Relaxed structures: Al3PAs2

Hydrostatic pressure was applied to Al3PAs2. The atoms and the lattice relaxed at each pressure.

Al3PAs2 (P3m1), relaxed in r2SCAN (VASP):
{"group": "P3m1", "cell": {"a": 3.965, "c": 9.714}, "sites": [["Al", "1a", 0, 0, 0.0063], ["Al", "1b", "1/3", "2/3", 0.6667], ["Al", "1c", "2/3", "1/3", 0.3272], ["As", "1b", "1/3", "2/3", 0.9193], ["As", "1c", "2/3", "1/3", 0.58], ["P", "1a", 0, 0, 0.2505]]}

Al3PAs2 (P3m1), relaxed in LDA (GPAW):
{"group": "P3m1", "cell": {"a": 3.938, "c": 9.646}, "sites": [["Al", "1a", 0, 0, 0.0064], ["Al", "1b", "1/3", "2/3", 0.6667], ["Al", "1c", "2/3", "1/3", 0.327], ["As", "1b", "1/3", "2/3", 0.9193], ["As", "1c", "2/3", "1/3", 0.5799], ["P", "1a", 0, 0, 0.2507]]}

Al3PAs2 (P3m1), at 1.5 GPa, relaxed in r2SCAN (VASP):
{"group": "P3m1", "cell": {"a": 3.941, "c": 9.657}, "sites": [["Al", "1a", 0, 0, 0.0063], ["Al", "1b", "1/3", "2/3", 0.6667], ["Al", "1c", "2/3", "1/3", 0.3271], ["As", "1b", "1/3", "2/3", 0.9193], ["As", "1c", "2/3", "1/3", 0.5799], ["P", "1a", 0, 0, 0.2506]]}

Al3PAs2 (P3m1), at 1.5 GPa, relaxed in PBEsol (VASP):
{"group": "P3m1", "cell": {"a": 3.942, "c": 9.658}, "sites": [["Al", "1a", 0, 0, 0.0067], ["Al", "1b", "1/3", "2/3", 0.6667], ["Al", "1c", "2/3", "1/3", 0.3267], ["As", "1b", "1/3", "2/3", 0.9194], ["As", "1c", "2/3", "1/3", 0.5796], ["P", "1a", 0, 0, 0.2509]]}

Al3PAs2 (P3m1), at 1.5 GPa, relaxed in LDA (GPAW):
{"group": "P3m1", "cell": {"a": 3.914, "c": 9.589}, "sites": [["Al", "1a", 0, 0, 0.0064], ["Al", "1b", "1/3", "2/3", 0.6667], ["Al", "1c", "2/3", "1/3", 0.327], ["As", "1b", "1/3", "2/3", 0.9193], ["As", "1c", "2/3", "1/3", 0.5798], ["P", "1a", 0, 0, 0.2508]]}

Al3PAs2 (P3m1), at 3 GPa, relaxed in r2SCAN (VASP):
{"group": "P3m1", "cell": {"a": 3.919, "c": 9.603}, "sites": [["Al", "1a", 0, 0, 0.0064], ["Al", "1b", "1/3", "2/3", 0.6667], ["Al", "1c", "2/3", "1/3", 0.327], ["As", "1b", "1/3", "2/3", 0.9192], ["As", "1c", "2/3", "1/3", 0.5799], ["P", "1a", 0, 0, 0.2507]]}

Al3PAs2 (P3m1), at 3 GPa, relaxed in LDA (GPAW):
{"group": "P3m1", "cell": {"a": 3.892, "c": 9.536}, "sites": [["Al", "1a", 0, 0, 0.0065], ["Al", "1b", "1/3", "2/3", 0.6667], ["Al", "1c", "2/3", "1/3", 0.3269], ["As", "1b", "1/3", "2/3", 0.9192], ["As", "1c", "2/3", "1/3", 0.5797], ["P", "1a", 0, 0, 0.251]]}

Al3PAs2 (P3m1), at 6 GPa, relaxed in r2SCAN (VASP):
{"group": "P3m1", "cell": {"a": 3.88, "c": 9.507}, "sites": [["Al", "1a", 0, 0, 0.0065], ["Al", "1b", "1/3", "2/3", 0.6667], ["Al", "1c", "2/3", "1/3", 0.3269], ["As", "1b", "1/3", "2/3", 0.9192], ["As", "1c", "2/3", "1/3", 0.5797], ["P", "1a", 0, 0, 0.251]]}

Al3PAs2 (P3m1), at 6 GPa, relaxed in PBEsol (VASP):
{"group": "P3m1", "cell": {"a": 3.878, "c": 9.501}, "sites": [["Al", "1a", 0, 0, 0.0069], ["Al", "1b", "1/3", "2/3", 0.6668], ["Al", "1c", "2/3", "1/3", 0.3265], ["As", "1b", "1/3", "2/3", 0.9192], ["As", "1c", "2/3", "1/3", 0.5793], ["P", "1a", 0, 0, 0.2513]]}

Al3PAs2 (P3m1), at 6 GPa, relaxed in LDA (GPAW):
{"group": "P3m1", "cell": {"a": 3.853, "c": 9.439}, "sites": [["Al", "1a", 0, 0, 0.0066], ["Al", "1b", "1/3", "2/3", 0.6667], ["Al", "1c", "2/3", "1/3", 0.3268], ["As", "1b", "1/3", "2/3", 0.9191], ["As", "1c", "2/3", "1/3", 0.5795], ["P", "1a", 0, 0, 0.2512]]}
